Relaxed structures: Ru2Rh2NiAl5

The outermost plane of Ru on both faces of a (110) film of Ru2Rh2NiAl5 was replaced by Cu, Ir or Pt. The film has 40 atoms in its cell. They relaxed, at the in-plane lattice that an earlier step gave it.

A (110) film of Ru2Rh2NiAl5, about 8 Å thick, relaxed in PBEsol:
40
Lattice="14.5897 0 0 0 4.2018 0 0 0 19.303" pbc="T T F"
Ru 4.267 0 6.507
Ru 10.244 0 6.506
Al 0.073 2.101 6.479
Al 2.853 2.101 6.489
Al 5.771 2.101 6.493
Al 8.764 2.101 6.499
Al 11.708 2.101 6.481
Rh 7.263 0 6.585
Rh 13.245 0 6.59
Ni 1.451 0 6.657
Al 0.069 0 8.602
Al 2.898 0 8.597
Al 5.752 0 8.586
Al 8.791 0 8.588
Al 11.673 0 8.584
Ru 4.294 2.101 8.615
Rh 7.268 2.101 8.637
Ru 10.242 2.101 8.616
Rh 13.225 2.101 8.635
Ni 1.454 2.101 8.658
Ni 1.454 0 10.645
Ru 4.294 0 10.688
Rh 7.268 0 10.666
Ru 10.242 0 10.687
Rh 13.225 0 10.668
Al 0.069 2.101 10.701
Al 2.898 2.101 10.706
Al 5.752 2.101 10.717
Al 8.791 2.101 10.715
Al 11.673 2.101 10.719
Ni 1.451 2.101 12.646
Rh 7.263 2.101 12.718
Rh 13.245 2.101 12.713
Al 0.073 0 12.824
Al 2.853 0 12.814
Al 5.771 0 12.81
Al 8.764 0 12.804
Al 11.708 0 12.822
Ru 4.267 2.101 12.796
Ru 10.244 2.101 12.797

A (110) film of Ru2Rh2NiAl5, about 8 Å thick, relaxed in r2SCAN:
40
Lattice="14.5897 0 0 0 4.2018 0 0 0 19.303" pbc="T T F"
Ru 4.265 0 6.475
Ru 10.244 0 6.468
Al 0.081 2.101 6.492
Al 2.851 2.101 6.5
Al 5.768 2.101 6.505
Al 8.767 2.101 6.511
Al 11.703 2.101 6.492
Rh 7.262 0 6.568
Rh 13.251 0 6.576
Ni 1.449 0 6.654
Al 0.069 0 8.595
Al 2.909 0 8.582
Al 5.743 0 8.57
Al 8.803 0 8.571
Al 11.66 0 8.565
Ru 4.293 2.101 8.614
Rh 7.269 2.101 8.641
Ru 10.242 2.101 8.614
Rh 13.223 2.101 8.637
Ni 1.456 2.101 8.669
Ni 1.456 0 10.634
Ru 4.293 0 10.689
Rh 7.269 0 10.662
Ru 10.242 0 10.689
Rh 13.223 0 10.666
Al 0.069 2.101 10.708
Al 2.909 2.101 10.722
Al 5.743 2.101 10.733
Al 8.803 2.101 10.732
Al 11.66 2.101 10.738
Ni 1.449 2.101 12.649
Rh 7.262 2.101 12.735
Rh 13.251 2.101 12.727
Al 0.081 0 12.811
Al 2.851 0 12.803
Al 5.768 0 12.798
Al 8.767 0 12.792
Al 11.703 0 12.811
Ru 4.265 2.101 12.828
Ru 10.244 2.101 12.835

A (110) film of Ru2Rh2NiAl5, about 8 Å thick, with Cu for the outermost Ru, relaxed in PBEsol:
40
Lattice="14.5897 0 0 0 4.2018 0 0 0 19.3437" pbc="T T F"
Al 0.046 2.101 6.457
Al 2.823 2.101 6.495
Al 5.842 2.101 6.484
Al 8.725 2.101 6.486
Al 11.735 2.101 6.477
Cu 4.292 0 6.608
Rh 7.275 0 6.61
Cu 10.239 0 6.597
Rh 13.178 0 6.62
Ni 1.492 0 6.679
Al 0.063 0 8.625
Al 5.792 0 8.64
Al 8.769 0 8.639
Al 11.694 0 8.646
Ni 1.452 2.101 8.612
Ru 4.297 2.101 8.576
Rh 7.272 2.101 8.637
Ru 10.239 2.101 8.577
Rh 13.221 2.101 8.639
Al 2.863 0 8.676
Ni 1.452 0 10.731
Rh 7.272 0 10.707
Rh 13.221 0 10.704
Al 0.063 2.101 10.719
Al 2.863 2.101 10.668
Al 5.792 2.101 10.703
Al 8.769 2.101 10.705
Al 11.694 2.101 10.698
Ru 4.297 0 10.767
Ru 10.239 0 10.766
Ni 1.492 2.101 12.665
Cu 4.292 2.101 12.735
Rh 7.275 2.101 12.733
Cu 10.239 2.101 12.747
Rh 13.178 2.101 12.723
Al 2.823 0 12.849
Al 0.046 0 12.887
Al 5.842 0 12.86
Al 8.725 0 12.858
Al 11.735 0 12.867

A (110) film of Ru2Rh2NiAl5, about 8 Å thick, with Cu for the outermost Ru, relaxed in r2SCAN:
40
Lattice="14.5897 0 0 0 4.2018 0 0 0 19.3437" pbc="T T F"
Al 0.052 2.101 6.465
Al 2.823 2.101 6.498
Al 5.838 2.101 6.487
Al 8.73 2.101 6.487
Al 11.729 2.101 6.478
Cu 4.288 0 6.598
Rh 7.274 0 6.591
Cu 10.238 0 6.584
Rh 13.178 0 6.604
Ni 1.495 0 6.676
Al 0.061 0 8.616
Al 5.793 0 8.632
Al 8.769 0 8.629
Al 11.694 0 8.636
Ni 1.451 2.101 8.622
Ru 4.296 2.101 8.579
Rh 7.272 2.101 8.636
Ru 10.24 2.101 8.581
Rh 13.222 2.101 8.639
Al 2.865 0 8.67
Ni 1.451 0 10.721
Rh 7.272 0 10.708
Rh 13.222 0 10.705
Al 0.061 2.101 10.727
Al 2.865 2.101 10.673
Al 5.793 2.101 10.711
Al 8.769 2.101 10.714
Al 11.694 2.101 10.708
Ru 4.296 0 10.765
Ru 10.24 0 10.762
Ni 1.495 2.101 12.668
Cu 4.288 2.101 12.745
Rh 13.178 2.101 12.74
Al 2.823 0 12.846
Rh 7.274 2.101 12.753
Cu 10.238 2.101 12.76
Al 0.052 0 12.879
Al 5.838 0 12.857
Al 8.73 0 12.856
Al 11.729 0 12.866

A (110) film of Ru2Rh2NiAl5, about 8 Å thick, with Ir for the outermost Ru, relaxed in PBEsol:
40
Lattice="14.5897 0 0 0 4.2018 0 0 0 19.3437" pbc="T T F"
Al 0.064 2.101 6.483
Al 2.866 2.101 6.468
Al 5.77 2.101 6.468
Al 8.762 2.101 6.478
Al 11.704 2.101 6.46
Ir 4.271 0 6.573
Rh 7.265 0 6.603
Ir 10.242 0 6.568
Rh 13.23 0 6.612
Ni 1.469 0 6.684
Al 0.065 0 8.627
Al 2.886 0 8.648
Al 5.771 0 8.628
Al 8.775 0 8.632
Al 11.686 0 8.627
Ni 1.454 2.101 8.649
Ru 4.293 2.101 8.632
Rh 7.267 2.101 8.635
Ru 10.244 2.101 8.63
Rh 13.223 2.101 8.645
Ni 1.454 0 10.695
Ru 4.293 0 10.712
Rh 7.267 0 10.709
Ru 10.244 0 10.713
Rh 13.223 0 10.698
Al 0.065 2.101 10.717
Al 2.886 2.101 10.696
Al 5.771 2.101 10.715
Al 8.775 2.101 10.712
Al 11.686 2.101 10.716
Ni 1.469 2.101 12.66
Rh 7.265 2.101 12.741
Rh 13.23 2.101 12.732
Ir 4.271 2.101 12.771
Ir 10.242 2.101 12.776
Al 0.064 0 12.861
Al 2.866 0 12.876
Al 5.77 0 12.876
Al 8.762 0 12.865
Al 11.704 0 12.884

A (110) film of Ru2Rh2NiAl5, about 8 Å thick, with Ir for the outermost Ru, relaxed in r2SCAN:
40
Lattice="14.5897 0 0 0 4.2018 0 0 0 19.3437" pbc="T T F"
Ir 10.244 0 6.549
Al 0.073 2.101 6.492
Al 2.862 2.101 6.472
Al 5.763 2.101 6.477
Al 8.764 2.101 6.489
Al 11.706 2.101 6.467
Ir 4.266 0 6.557
Rh 7.263 0 6.586
Rh 13.237 0 6.597
Ni 1.468 0 6.684
Al 0.065 0 8.621
Al 2.89 0 8.64
Al 5.766 0 8.617
Al 8.778 0 8.621
Al 11.681 0 8.616
Ru 4.293 2.101 8.632
Rh 7.266 2.101 8.636
Ru 10.245 2.101 8.63
Rh 13.221 2.101 8.646
Ni 1.456 2.101 8.656
Ni 1.456 0 10.687
Ru 4.293 0 10.712
Rh 7.266 0 10.707
Ru 10.245 0 10.714
Rh 13.221 0 10.698
Al 0.065 2.101 10.723
Al 2.89 2.101 10.704
Al 5.766 2.101 10.727
Al 8.778 2.101 10.723
Al 11.681 2.101 10.728
Ni 1.468 2.101 12.66
Rh 13.237 2.101 12.747
Ir 4.266 2.101 12.786
Rh 7.263 2.101 12.758
Ir 10.244 2.101 12.795
Al 0.073 0 12.851
Al 2.862 0 12.872
Al 5.763 0 12.867
Al 8.764 0 12.855
Al 11.706 0 12.877

A (110) film of Ru2Rh2NiAl5, about 8 Å thick, with Pt for the outermost Ru, relaxed in PBEsol:
40
Lattice="14.5897 0 0 0 4.2018 0 0 0 19.3437" pbc="T T F"
Al 5.817 2.101 6.431
Al 8.731 2.101 6.432
Al 11.723 2.101 6.44
Al 0.054 2.101 6.464
Al 2.849 2.101 6.452
Pt 4.293 0 6.563
Rh 7.272 0 6.617
Pt 10.223 0 6.556
Rh 13.215 0 6.622
Ni 1.471 0 6.678
Al 0.066 0 8.636
Al 11.698 0 8.648
Ni 1.454 2.101 8.615
Ru 4.29 2.101 8.61
Rh 7.267 2.101 8.624
Ru 10.244 2.101 8.607
Rh 13.226 2.101 8.637
Al 2.867 0 8.67
Al 5.787 0 8.652
Al 8.761 0 8.659
Ni 1.454 0 10.729
Ru 4.29 0 10.734
Rh 7.267 0 10.72
Ru 10.244 0 10.736
Rh 13.226 0 10.707
Al 0.066 2.101 10.708
Al 2.867 2.101 10.674
Al 5.787 2.101 10.692
Al 8.761 2.101 10.685
Al 11.698 2.101 10.696
Ni 1.471 2.101 12.666
Rh 7.272 2.101 12.727
Rh 13.215 2.101 12.721
Pt 4.293 2.101 12.781
Pt 10.223 2.101 12.787
Al 0.054 0 12.88
Al 2.849 0 12.891
Al 5.817 0 12.913
Al 8.731 0 12.912
Al 11.723 0 12.904

A (110) film of Ru2Rh2NiAl5, about 8 Å thick, with Pt for the outermost Ru, relaxed in r2SCAN:
40
Lattice="14.5897 0 0 0 4.2018 0 0 0 19.3437" pbc="T T F"
Al 5.815 2.101 6.429
Al 8.731 2.101 6.43
Al 11.722 2.101 6.439
Pt 10.223 0 6.545
Al 0.059 2.101 6.468
Al 2.846 2.101 6.454
Pt 4.29 0 6.552
Rh 7.271 0 6.604
Rh 13.218 0 6.61
Ni 1.472 0 6.676
Al 0.065 0 8.63
Al 5.787 0 8.646
Al 11.697 0 8.642
Ni 1.453 2.101 8.621
Ru 4.289 2.101 8.609
Rh 7.267 2.101 8.624
Ru 10.244 2.101 8.607
Rh 13.226 2.101 8.636
Al 2.869 0 8.666
Al 8.761 0 8.652
Ni 1.453 0 10.723
Ru 4.289 0 10.734
Rh 7.267 0 10.72
Ru 10.244 0 10.737
Rh 13.226 0 10.708
Al 0.065 2.101 10.714
Al 2.869 2.101 10.678
Al 5.787 2.101 10.697
Al 8.761 2.101 10.691
Al 11.697 2.101 10.702
Ni 1.472 2.101 12.668
Rh 7.271 2.101 12.739
Rh 13.218 2.101 12.734
Pt 4.29 2.101 12.791
Pt 10.223 2.101 12.799
Al 0.059 0 12.876
Al 2.846 0 12.889
Al 5.815 0 12.915
Al 8.731 0 12.914
Al 11.722 0 12.905
